Computed properties of CaMgMn4O10 (Amm2)

This crystal was modelled from MgV2O5 (Cmcm) by replacing 50% of the Mg by Ca in an ordered pattern, then replacing V by Mn.

Method
Our DFT code relaxed the cell in r2SCAN, with our DFT code's soft PAW datasets, plane waves to 500 eV, Gaussian smearing of 0.1 eV. A copy was also relaxed with the hybrid HSE06 (our DFT code).

Computing times, on virtual CPUs of a shared AMD EPYC server
Method | k-points | One run
r2SCAN (our DFT code) | 10×10×3 | 2.4 min on 4 CPUs
r2SCAN (VASP) | 10×10×3 | not given
r2SCAN+rVV10 (our DFT code) | 10×10×3 | 6.2 min on 6 CPUs
HSE06 (our DFT code) | 10×10×3 | 3.9 min on 16 CPUs
PBEsol+DMFT (w2dynamics) | 10×10×4 | not given
One run is the wall time to compute the 16-atom cell from scratch, at fixed geometry with those k-points, plus any analysis of its bands, orbitals and charges, which differs between methods. DMFT's k-points and times are for primitive cells, which can have fewer atoms, and one run covers its bands and all the iterations of its loop.

A machine-learned potential finds that this structure, once disturbed, distorts and gains at least 69 meV per atom. The formation energy's elemental references include antiferromagnetic fcc Mn. Bulk CaMgMn4O10 was computed with parallel spins. At its relaxed geometry under PBEsol, the lower of two antiparallel starts ends about 15 meV per magnetic atom lower, so the moment, gap and stability given are not the ground state's.

Structure
The crystal is orthorhombic (Amm2). Its primitive cell in POSCAR format:
CaMgMn4O10
1.0
1.8309 -5.0149 0
1.8309 5.0149 0
0 0 11.2585
O Ca Mg Mn
10 1 1 4
Direct
0.2881 0.7119 0.25
0.6886 0.3114 0.75
0.9394 0.0606 0.6266
0.0642 0.9358 0.3926
0.0642 0.9358 0.1074
0.9394 0.0606 0.8734
0.7728 0.2272 0.0718
0.232 0.768 0.9176
0.232 0.768 0.5824
0.7728 0.2272 0.4282
0.9205 0.0795 0.25
0.0794 0.9206 0.75
0.7756 0.2244 0.6019
0.2277 0.7723 0.4088
0.2277 0.7723 0.0912
0.7756 0.2244 0.8981

Properties
Property | r2SCAN | HSE06
Band gap (eV) | 0.42 | 1.94
Formation energy (eV/atom) | −2.033 | −1.720
Spin moment per atom (μB) | 0.75 | 0.75
Volume per atom (Å³) | 12.92 | 12.93

In r2SCAN the valence edge is mainly O p and Mn d; the conduction edge is mainly Mn d. Dynamical mean-field theory (PBEsol+DMFT in w2dynamics; U = 6.8 eV and J = 0.76 eV on Mn d; a static U of 8 eV on O p) describes the paramagnet at 600 K. Such results depend on U and J, and a gap is typically 0.6 eV off. The paramagnet is an insulator, whose states are 58% Mn d just below the gap and 71% just above. It has a gap of about 1.2 eV and unscreened d moments of up to 2.8 μB.

Stability
At 0 K, the machine-learned potential MACE-MPA-0 finds it unstable against strain.